Relaxed structures: Zr2TiGeO8

In Zr2TiGeO8, one Ge atom in 4 was replaced by Al or Sb. All runs used one cell of 48 atoms, in which the atoms and the lattice relaxed.

Zr2TiGeO8 (P2), relaxed in r2SCAN+rVV10:
{"group": "P2", "cell": {"a": 5.44, "b": 5.465, "c": 5.705, "beta": 117.73}, "sites": [["Ge", "1a", 0, 0.0022, 0], ["O", "2e", 0.188, 0.0113, 0.3918], ["O", "2e", 0.1954, 0.235, 0.9118], ["O", "2e", 0.2774, 0.7636, 0.0775], ["O", "2e", 0.2861, 0.4909, 0.5873], ["Ti", "1b", 0, 0.2456, 0.5], ["Zr", "1c", 0.5, 0.4914, 0], ["Zr", "1d", 0.5, 0.7591, 0.5]]}

Al substituting for Ge in Zr2TiGeO8 (P2), 1 in 4, spin-polarized, relaxed in HSE06:
{"group": "C2", "cell": {"a": 11.551, "b": 10.927, "c": 9.541, "beta": 94.01}, "sites": [["Al", "2a", 0, 0.5045, 0], ["Ge", "2a", 0, 0.9981, 0], ["Ge", "4c", 0.2488, 0.4984, 0.498], ["O", "4c", 0.0244, 0.8824, 0.1426], ["O", "4c", 0.0283, 0.2578, 0.6525], ["O", "4c", 0.0294, 0.375, 0.123], ["O", "4c", 0.0308, 0.7556, 0.6517], ["O", "4c", 0.0903, 0.1162, 0.0989], ["O", "4c", 0.0929, 0.6176, 0.1], ["O", "4c", 0.1059, 0.494, 0.5974], ["O", "4c", 0.1064, 0.9955, 0.6016], ["O", "4c", 0.1436, 0.4985, 0.8859], ["O", "4c", 0.1467, 0.994, 0.8988], ["O", "4c", 0.1597, 0.6196, 0.4004], ["O", "4c", 0.1598, 0.1172, 0.4008], ["O", "4c", 0.2186, 0.7541, 0.8482], ["O", "4c", 0.2201, 0.2566, 0.8497], ["O", "4c", 0.2214, 0.3838, 0.3536], ["O", "4c", 0.2249, 0.8812, 0.3579], ["Ti", "4c", 0.1259, 0.8783, 0.7508], ["Ti", "4c", 0.131, 0.379, 0.7489], ["Zr", "2b", 0, 0.1233, 0.5], ["Zr", "2b", 0, 0.6223, 0.5], ["Zr", "4c", 0.1237, 0.7522, 0.2479], ["Zr", "4c", 0.1258, 0.2497, 0.2484], ["Zr", "4c", 0.2463, 0.6191, 0.9994]]}

Al substituting for Ge in Zr2TiGeO8 (P2), 1 in 4, spin-polarized, relaxed in PBEsol:
{"group": "C2", "cell": {"a": 11.518, "b": 10.935, "c": 9.563, "beta": 93.11}, "sites": [["Al", "2a", 0, 0.4997, 0], ["Ge", "2a", 0, 0.9994, 0], ["Ge", "4c", 0.2498, 0.4981, 0.5009], ["O", "4c", 0.026, 0.3826, 0.1431], ["O", "4c", 0.0272, 0.8823, 0.1422], ["O", "4c", 0.0312, 0.7544, 0.6514], ["O", "4c", 0.0315, 0.253, 0.6497], ["O", "4c", 0.0882, 0.1191, 0.1], ["O", "4c", 0.0906, 0.6194, 0.1002], ["O", "4c", 0.1044, 0.4944, 0.6011], ["O", "4c", 0.1052, 0.9936, 0.6019], ["O", "4c", 0.1453, 0.9947, 0.898], ["O", "4c", 0.1487, 0.4949, 0.8942], ["O", "4c", 0.1611, 0.6185, 0.3995], ["O", "4c", 0.1612, 0.118, 0.3992], ["O", "4c", 0.2169, 0.2551, 0.8493], ["O", "4c", 0.2186, 0.755, 0.8493], ["O", "4c", 0.2222, 0.3821, 0.3572], ["O", "4c", 0.2227, 0.8811, 0.3589], ["Ti", "4c", 0.1238, 0.3786, 0.753], ["Ti", "4c", 0.1251, 0.877, 0.7502], ["Zr", "2b", 0, 0.1211, 0.5], ["Zr", "2b", 0, 0.6215, 0.5], ["Zr", "4c", 0.1229, 0.2546, 0.2484], ["Zr", "4c", 0.1258, 0.7526, 0.2484], ["Zr", "4c", 0.2474, 0.6202, 0.9995]]}

Al substituting for Ge in Zr2TiGeO8 (P2), 1 in 4, spin-polarized, relaxed in r2SCAN:
{"group": "C2", "cell": {"a": 11.549, "b": 10.96, "c": 9.571, "beta": 93.59}, "sites": [["Al", "2a", 0, 0.5033, 0], ["Ge", "2a", 0, 0.9985, 0], ["Ge", "4c", 0.2489, 0.4983, 0.4986], ["O", "4c", 0.026, 0.8829, 0.1422], ["O", "4c", 0.0294, 0.2561, 0.6514], ["O", "4c", 0.0308, 0.3781, 0.1292], ["O", "4c", 0.031, 0.7557, 0.6513], ["O", "4c", 0.0886, 0.1176, 0.0991], ["O", "4c", 0.0916, 0.6178, 0.1008], ["O", "4c", 0.105, 0.4944, 0.5991], ["O", "4c", 0.1062, 0.9947, 0.6019], ["O", "4c", 0.1439, 0.4974, 0.8888], ["O", "4c", 0.1462, 0.994, 0.8996], ["O", "4c", 0.1608, 0.6191, 0.4003], ["O", "4c", 0.1609, 0.1167, 0.4004], ["O", "4c", 0.2176, 0.7538, 0.8484], ["O", "4c", 0.2186, 0.2564, 0.8501], ["O", "4c", 0.2204, 0.384, 0.3548], ["O", "4c", 0.2247, 0.881, 0.3593], ["Ti", "4c", 0.1252, 0.878, 0.7511], ["Ti", "4c", 0.1287, 0.3788, 0.7495], ["Zr", "2b", 0, 0.1221, 0.5], ["Zr", "2b", 0, 0.6222, 0.5], ["Zr", "4c", 0.1247, 0.7525, 0.2485], ["Zr", "4c", 0.1257, 0.2504, 0.2491], ["Zr", "4c", 0.2462, 0.6192, 0.9995]]}

Al substituting for Ge in Zr2TiGeO8 (P2), 1 in 4, spin-polarized, relaxed in r2SCAN+rVV10:
{"group": "C2", "cell": {"a": 11.51, "b": 10.95, "c": 9.546, "beta": 93.36}, "sites": [["Al", "2a", 0, 0.5035, 0], ["Ge", "2a", 0, 0.9986, 0], ["Ge", "4c", 0.2488, 0.4984, 0.4988], ["O", "4c", 0.0265, 0.8831, 0.1421], ["O", "4c", 0.0299, 0.2559, 0.6511], ["O", "4c", 0.0309, 0.3781, 0.1292], ["O", "4c", 0.0315, 0.7556, 0.6509], ["O", "4c", 0.0881, 0.1178, 0.0994], ["O", "4c", 0.091, 0.6179, 0.1015], ["O", "4c", 0.1046, 0.4942, 0.5994], ["O", "4c", 0.1059, 0.9945, 0.6019], ["O", "4c", 0.144, 0.4974, 0.889], ["O", "4c", 0.1464, 0.9938, 0.8996], ["O", "4c", 0.1613, 0.6192, 0.4001], ["O", "4c", 0.1615, 0.1168, 0.4], ["O", "4c", 0.217, 0.7537, 0.8488], ["O", "4c", 0.218, 0.2563, 0.8505], ["O", "4c", 0.2201, 0.3843, 0.3548], ["O", "4c", 0.2245, 0.8811, 0.3596], ["Ti", "4c", 0.1251, 0.8778, 0.7511], ["Ti", "4c", 0.1283, 0.3786, 0.7498], ["Zr", "2b", 0, 0.1218, 0.5], ["Zr", "2b", 0, 0.622, 0.5], ["Zr", "4c", 0.1248, 0.7528, 0.2487], ["Zr", "4c", 0.1258, 0.2506, 0.2491], ["Zr", "4c", 0.2462, 0.619, 0.9997]]}

Sb substituting for Ge in Zr2TiGeO8 (P2), 1 in 4, spin-polarized, relaxed in HSE06:
{"group": "C2", "cell": {"a": 11.598, "b": 10.966, "c": 9.643, "beta": 93.56}, "sites": [["Ge", "2a", 0, 0.9973, 0], ["Ge", "4c", 0.2473, 0.4967, 0.4949], ["O", "4c", 0.0205, 0.3778, 0.1588], ["O", "4c", 0.0262, 0.8819, 0.143], ["O", "4c", 0.0307, 0.2474, 0.6452], ["O", "4c", 0.0307, 0.7544, 0.6537], ["O", "4c", 0.0871, 0.1195, 0.1003], ["O", "4c", 0.1009, 0.626, 0.1015], ["O", "4c", 0.1041, 0.494, 0.5969], ["O", "4c", 0.1072, 0.9911, 0.6051], ["O", "4c", 0.1432, 0.9946, 0.9001], ["O", "4c", 0.1534, 0.4999, 0.8903], ["O", "4c", 0.1586, 0.6183, 0.3994], ["O", "4c", 0.1616, 0.1141, 0.4044], ["O", "4c", 0.2158, 0.2585, 0.8454], ["O", "4c", 0.2219, 0.3816, 0.3539], ["O", "4c", 0.2232, 0.757, 0.8492], ["O", "4c", 0.2243, 0.8807, 0.3665], ["Sb", "2a", 0, 0.5013, 0], ["Ti", "4c", 0.1222, 0.3784, 0.7455], ["Ti", "4c", 0.1256, 0.8768, 0.7524], ["Zr", "2b", 0, 0.1144, 0.5], ["Zr", "2b", 0, 0.623, 0.5], ["Zr", "4c", 0.1247, 0.2473, 0.2587], ["Zr", "4c", 0.1288, 0.7593, 0.2549], ["Zr", "4c", 0.2436, 0.1266, 0.9988]]}

Sb substituting for Ge in Zr2TiGeO8 (P2), 1 in 4, spin-polarized, relaxed in PBEsol:
{"group": "C2", "cell": {"a": 11.603, "b": 10.987, "c": 9.66, "beta": 93.45}, "sites": [["Ge", "2a", 0, 0.9972, 0], ["Ge", "4c", 0.2472, 0.4969, 0.4945], ["O", "4c", 0.0209, 0.3773, 0.1586], ["O", "4c", 0.0264, 0.8814, 0.1433], ["O", "4c", 0.031, 0.7543, 0.6535], ["O", "4c", 0.0312, 0.2477, 0.645], ["O", "4c", 0.0869, 0.1199, 0.1008], ["O", "4c", 0.1014, 0.6261, 0.1024], ["O", "4c", 0.1039, 0.4942, 0.5966], ["O", "4c", 0.107, 0.9914, 0.6048], ["O", "4c", 0.1436, 0.9947, 0.9], ["O", "4c", 0.1542, 0.4998, 0.8899], ["O", "4c", 0.1585, 0.6189, 0.3987], ["O", "4c", 0.1616, 0.1146, 0.4038], ["O", "4c", 0.2155, 0.2584, 0.8455], ["O", "4c", 0.2217, 0.3814, 0.3529], ["O", "4c", 0.223, 0.7568, 0.8497], ["O", "4c", 0.2243, 0.8803, 0.3664], ["Sb", "2a", 0, 0.5008, 0], ["Ti", "4c", 0.1224, 0.3782, 0.745], ["Ti", "4c", 0.1258, 0.8764, 0.7525], ["Zr", "2b", 0, 0.1148, 0.5], ["Zr", "2b", 0, 0.6239, 0.5], ["Zr", "4c", 0.1245, 0.2469, 0.2582], ["Zr", "4c", 0.1288, 0.7592, 0.2548], ["Zr", "4c", 0.2437, 0.1269, 0.9986]]}

Sb substituting for Ge in Zr2TiGeO8 (P2), 1 in 4, spin-polarized, relaxed in r2SCAN:
{"group": "C2", "cell": {"a": 11.596, "b": 11.013, "c": 9.659, "beta": 93.27}, "sites": [["Ge", "2a", 0, 0.9971, 0], ["Ge", "4c", 0.2476, 0.4969, 0.4948], ["O", "4c", 0.0229, 0.3785, 0.1538], ["O", "4c", 0.0272, 0.882, 0.1423], ["O", "4c", 0.0307, 0.2472, 0.6458], ["O", "4c", 0.0314, 0.7545, 0.6528], ["O", "4c", 0.0867, 0.1189, 0.1004], ["O", "4c", 0.0979, 0.6249, 0.1028], ["O", "4c", 0.1039, 0.4943, 0.5982], ["O", "4c", 0.1073, 0.9915, 0.6047], ["O", "4c", 0.1434, 0.9944, 0.8999], ["O", "4c", 0.1513, 0.4999, 0.8942], ["O", "4c", 0.1595, 0.6178, 0.3989], ["O", "4c", 0.1628, 0.1145, 0.4037], ["O", "4c", 0.2161, 0.2582, 0.8462], ["O", "4c", 0.2209, 0.3821, 0.3538], ["O", "4c", 0.2219, 0.7561, 0.8498], ["O", "4c", 0.2226, 0.8809, 0.3684], ["Sb", "2a", 0, 0.5017, 0], ["Ti", "4c", 0.121, 0.3786, 0.7462], ["Ti", "4c", 0.1257, 0.8765, 0.7523], ["Zr", "2b", 0, 0.1146, 0.5], ["Zr", "2b", 0, 0.6227, 0.5], ["Zr", "4c", 0.125, 0.2473, 0.258], ["Zr", "4c", 0.1288, 0.76, 0.2558], ["Zr", "4c", 0.2437, 0.1267, 0.9976]]}

Sb substituting for Ge in Zr2TiGeO8 (P2), 1 in 4, spin-polarized, relaxed in r2SCAN+rVV10:
{"group": "C2", "cell": {"a": 11.556, "b": 11.001, "c": 9.637, "beta": 93.1}, "sites": [["Ge", "2a", 0, 0.9971, 0], ["Ge", "4c", 0.2475, 0.497, 0.4947], ["O", "4c", 0.0234, 0.3787, 0.1533], ["O", "4c", 0.0275, 0.8821, 0.1421], ["O", "4c", 0.0314, 0.2472, 0.6456], ["O", "4c", 0.0319, 0.7544, 0.6526], ["O", "4c", 0.0861, 0.119, 0.1008], ["O", "4c", 0.0973, 0.6249, 0.1031], ["O", "4c", 0.1037, 0.4943, 0.5981], ["O", "4c", 0.1071, 0.9915, 0.6048], ["O", "4c", 0.1437, 0.9943, 0.8999], ["O", "4c", 0.1515, 0.4998, 0.894], ["O", "4c", 0.16, 0.6179, 0.3984], ["O", "4c", 0.1632, 0.1146, 0.4033], ["O", "4c", 0.2157, 0.2582, 0.8466], ["O", "4c", 0.2206, 0.3823, 0.3537], ["O", "4c", 0.2215, 0.756, 0.8501], ["O", "4c", 0.2223, 0.881, 0.3688], ["Sb", "2a", 0, 0.5017, 0], ["Ti", "4c", 0.1211, 0.3785, 0.7459], ["Ti", "4c", 0.1258, 0.8763, 0.7524], ["Zr", "2b", 0, 0.1143, 0.5], ["Zr", "2b", 0, 0.6228, 0.5], ["Zr", "4c", 0.1249, 0.2474, 0.258], ["Zr", "4c", 0.1288, 0.7601, 0.2557], ["Zr", "4c", 0.2436, 0.1266, 0.9975]]}
